Relaxed structures: GaAlTeSe

One point defect at a time was put into GaAlTeSe: Se vacancy (site 1 of 4); Li interstitial. The perfect cell has 48 atoms. Its lattice was held, and the atoms relaxed.

GaAlTeSe (P3m1), relaxed in r2SCAN+D3(BJ)-ATM:
{"group": "P3m1", "cell": {"a": 3.921, "c": 33.548}, "sites": [["Al", "1a", 0, 0, 0.5382], ["Al", "1b", "1/3", "2/3", 0.7876], ["Al", "1c", "2/3", "1/3", 0.2117], ["Al", "1c", "2/3", "1/3", 0.288], ["Ga", "1a", 0, 0, 0.035], ["Ga", "1a", 0, 0, 0.4641], ["Ga", "1a", 0, 0, 0.9627], ["Ga", "1b", "1/3", "2/3", 0.7139], ["Se", "1a", 0, 0, 0.8188], ["Se", "1b", "1/3", "2/3", 0.4315], ["Se", "1b", "1/3", "2/3", 0.5693], ["Se", "1c", "2/3", "1/3", 0.0672], ["Te", "1a", 0, 0, 0.1717], ["Te", "1a", 0, 0, 0.3278], ["Te", "1a", 0, 0, 0.6742], ["Te", "1c", "2/3", "1/3", 0.9232]]}

A neutral Se vacancy (site 1 of 4) in GaAlTeSe (P3m1), 48-atom cell, relaxed in r2SCAN+D3(BJ):
47
Lattice="5.8746 -3.3917 0 5.8746 3.3917 0 0 0 33.3886" pbc="T T T"
Ga 5.876 -3.316 0.989
Ga 3.949 0.066 1.29
Ga 7.804 0.066 1.29
Te 3.955 -2.233 2.517
Te 7.798 -2.233 2.517
Te 5.876 1.241 2.549
Se 5.876 -3.365 6.017
Se 3.917 0.026 6.014
Se 7.835 0.026 6.014
Al 1.961 -1.105 7.064
Al 5.876 -1.103 7.063
Al 9.792 -1.105 7.064
Ga 1.96 -1.106 9.535
Ga 5.876 -1.106 9.534
Ga 9.793 -1.106 9.535
Te 5.876 -3.367 10.868
Te 3.918 0.024 10.869
Te 7.834 0.024 10.869
Se 1.96 -1.118 14.372
Se 5.876 -1.118 14.372
Se 9.793 -1.118 14.372
Al 5.876 -3.379 15.417
Al 3.918 0.013 15.417
Al 7.835 0.013 15.417
Ga 5.876 -3.38 17.902
Ga 3.918 0.012 17.902
Ga 7.835 0.012 17.902
Se 1.96 -1.119 18.998
Se 5.876 -1.118 18.998
Se 9.793 -1.119 18.998
Te 5.876 -3.385 22.453
Te 3.914 -0.001 22.474
Te 7.838 -0.001 22.474
Al 3.925 -2.265 23.809
Al 1.953 1.127 23.809
Al 5.876 1.142 23.792
Al 5.876 1.141 26.349
Al 3.925 -2.264 26.372
Al 1.953 1.128 26.372
Te 3.928 0.005 27.698
Te 7.824 0.005 27.698
Te 5.876 3.383 27.724
Se 2.02 1.157 31.045
Se 9.733 1.157 31.045
Ga 5.876 2.701 31.931
Ga 3.642 -0.143 32.273
Ga 8.111 -0.143 32.273

A neutral Se vacancy (site 1 of 4) in GaAlTeSe (P3m1), 48-atom cell, relaxed in rVV10:
47
Lattice="5.9975 -3.4627 0 5.9975 3.4627 0 0 0 33.2035" pbc="T T T"
Ga 5.999 -3.405 0.824
Ga 4.016 0.034 1.415
Ga 7.982 0.034 1.415
Te 4.087 -2.332 2.591
Te 7.912 -2.332 2.591
Te 5.999 1.298 2.579
Se 5.999 -3.438 5.947
Se 3.999 0.025 5.931
Se 7.999 0.025 5.931
Al 2.005 -1.131 7.002
Al 5.999 -1.124 7
Al 9.994 -1.131 7.002
Ga 2.003 -1.131 9.508
Ga 5.999 -1.127 9.507
Ga 9.995 -1.131 9.508
Te 5.999 -3.438 10.865
Te 4 0.024 10.871
Te 7.998 0.024 10.871
Se 2.001 -1.143 14.263
Se 5.999 -1.143 14.263
Se 9.998 -1.143 14.263
Al 5.999 -3.451 15.322
Al 4 0.011 15.322
Al 7.999 0.011 15.322
Ga 5.999 -3.452 17.841
Ga 4 0.01 17.84
Ga 7.998 0.01 17.84
Se 2.001 -1.144 18.97
Se 5.999 -1.143 18.97
Se 9.997 -1.144 18.97
Te 5.999 -3.454 22.282
Te 3.996 -0.003 22.306
Te 8.003 -0.003 22.306
Al 4.007 -2.314 23.65
Al 1.994 1.149 23.65
Al 5.999 1.167 23.628
Al 4.002 -2.307 26.228
Al 7.996 -2.307 26.228
Al 5.999 1.164 26.199
Te 4.015 0.008 27.565
Te 7.984 0.008 27.565
Te 5.999 3.455 27.59
Se 2.171 1.249 30.785
Se 9.827 1.249 30.785
Ga 5.999 2.857 31.343
Ga 3.65 -0.174 32.163
Ga 8.349 -0.174 32.163

A neutral Se vacancy (site 1 of 4) in GaAlTeSe (P3m1), 48-atom cell, relaxed in r2SCAN+D3(BJ)-ATM:
47
Lattice="5.8811 -3.3954 0 5.8811 3.3954 0 0 0 33.5479" pbc="T T T"
Ga 5.883 -3.314 0.986
Ga 3.948 0.061 1.293
Ga 7.818 0.061 1.293
Te 3.959 -2.238 2.523
Te 7.806 -2.238 2.523
Te 5.883 1.242 2.537
Se 5.883 -3.369 6.056
Se 3.922 0.027 6.053
Se 7.844 0.027 6.053
Al 1.963 -1.106 7.101
Al 5.883 -1.104 7.1
Al 9.803 -1.106 7.101
Ga 1.962 -1.107 9.574
Ga 5.883 -1.106 9.574
Ga 9.803 -1.107 9.574
Te 5.883 -3.37 10.906
Te 3.923 0.025 10.907
Te 7.843 0.025 10.907
Se 1.962 -1.118 14.454
Se 5.883 -1.118 14.454
Se 9.804 -1.118 14.454
Al 5.883 -3.382 15.498
Al 3.922 0.013 15.498
Al 7.843 0.013 15.498
Ga 5.883 -3.383 17.984
Ga 3.922 0.012 17.984
Ga 7.843 0.012 17.984
Se 1.962 -1.12 19.08
Se 5.883 -1.119 19.08
Se 9.803 -1.12 19.08
Te 5.883 -3.389 22.575
Te 3.919 -0.001 22.596
Te 7.847 -0.001 22.596
Al 3.929 -2.267 23.93
Al 1.955 1.128 23.93
Al 5.883 1.143 23.914
Al 3.929 -2.267 26.493
Al 1.955 1.128 26.493
Al 5.883 1.142 26.472
Te 3.932 0.005 27.818
Te 7.834 0.005 27.818
Te 5.883 3.387 27.844
Se 2.026 1.158 31.199
Se 9.74 1.158 31.199
Ga 5.883 2.723 32.076
Ga 3.631 -0.154 32.437
Ga 8.134 -0.154 32.437

A neutral Li interstitial in GaAlTeSe (P3m1), 48-atom cell, relaxed in r2SCAN+D3(BJ):
{"group": "P31m", "cell": {"a": 6.783, "c": 33.389}, "sites": [["Al", "1a", 0, 0, 0.2106], ["Al", "1a", 0, 0, 0.2872], ["Al", "2b", "1/3", "2/3", 0.2106], ["Al", "2b", "1/3", "2/3", 0.2872], ["Al", "3c", 0, 0.3326, 0.791], ["Al", "3c", 0, 0.6666, 0.5363], ["Ga", "3c", 0, 0.3271, 0.7172], ["Ga", "3c", 0, 0.6652, 0.4622], ["Ga", "3c", 0, 0.6667, 0.0352], ["Ga", "3c", 0, 0.6667, 0.9625], ["Li", "1a", 0, 0, 0.6198], ["Se", "1a", 0, 0, 0.0675], ["Se", "2b", "1/3", "2/3", 0.0675], ["Se", "3c", 0, 0.3299, 0.5683], ["Se", "3c", 0, 0.3328, 0.4299], ["Se", "3c", 0, 0.6661, 0.8213], ["Te", "1a", 0, 0, 0.9227], ["Te", "2b", "1/3", "2/3", 0.9227], ["Te", "3c", 0, 0.6648, 0.676], ["Te", "3c", 0, 0.6666, 0.3272], ["Te", "3c", 0, 0.6667, 0.1705]]}

A neutral Li interstitial in GaAlTeSe (P3m1), 48-atom cell, relaxed in rVV10:
{"group": "P31m", "cell": {"a": 6.925, "c": 33.204}, "sites": [["Al", "1a", 0, 0, 0.2103], ["Al", "1a", 0, 0, 0.2878], ["Al", "2b", "1/3", "2/3", 0.2103], ["Al", "2b", "1/3", "2/3", 0.2878], ["Al", "3c", 0, 0.334, 0.7925], ["Al", "3c", 0, 0.6669, 0.536], ["Ga", "3c", 0, 0.3282, 0.7169], ["Ga", "3c", 0, 0.6649, 0.4602], ["Ga", "3c", 0, 0.6666, 0.962], ["Ga", "3c", 0, 0.6667, 0.0366], ["Li", "1a", 0, 0, 0.6199], ["Se", "1a", 0, 0, 0.07], ["Se", "2b", "1/3", "2/3", 0.07], ["Se", "3c", 0, 0.3297, 0.569], ["Se", "3c", 0, 0.3326, 0.4269], ["Se", "3c", 0, 0.6666, 0.8234], ["Te", "1a", 0, 0, 0.9212], ["Te", "2b", "1/3", "2/3", 0.9212], ["Te", "3c", 0, 0.6645, 0.6746], ["Te", "3c", 0, 0.6666, 0.3284], ["Te", "3c", 0, "2/3", 0.1698]]}

A neutral Li interstitial in GaAlTeSe (P3m1), 48-atom cell, relaxed in r2SCAN+D3(BJ)-ATM:
{"group": "P31m", "cell": {"a": 6.791, "c": 33.548}, "sites": [["Al", "1a", 0, 0, 0.713], ["Al", "1a", 0, 0, 0.7893], ["Al", "2b", "1/3", "2/3", 0.713], ["Al", "2b", "1/3", "2/3", 0.7893], ["Al", "3c", 0, 0.3331, 0.4637], ["Al", "3c", 0, 0.668, 0.2092], ["Ga", "3c", 0, 0.3333, 0.965], ["Ga", "3c", 0, 0.3333, 0.0374], ["Ga", "3c", 0, 0.3347, 0.5376], ["Ga", "3c", 0, 0.6732, 0.2828], ["Li", "1a", 0, 0, 0.3801], ["Se", "1a", 0, 0, 0.9328], ["Se", "2b", "1/3", "2/3", 0.9328], ["Se", "3c", 0, 0.3343, 0.1791], ["Se", "3c", 0, 0.6671, 0.5697], ["Se", "3c", 0, 0.6701, 0.4319], ["Te", "1a", 0, 0, 0.0769], ["Te", "2b", "1/3", "2/3", 0.0769], ["Te", "3c", 0, "1/3", 0.8291], ["Te", "3c", 0, 0.3333, 0.6731], ["Te", "3c", 0, 0.3351, 0.3238]]}
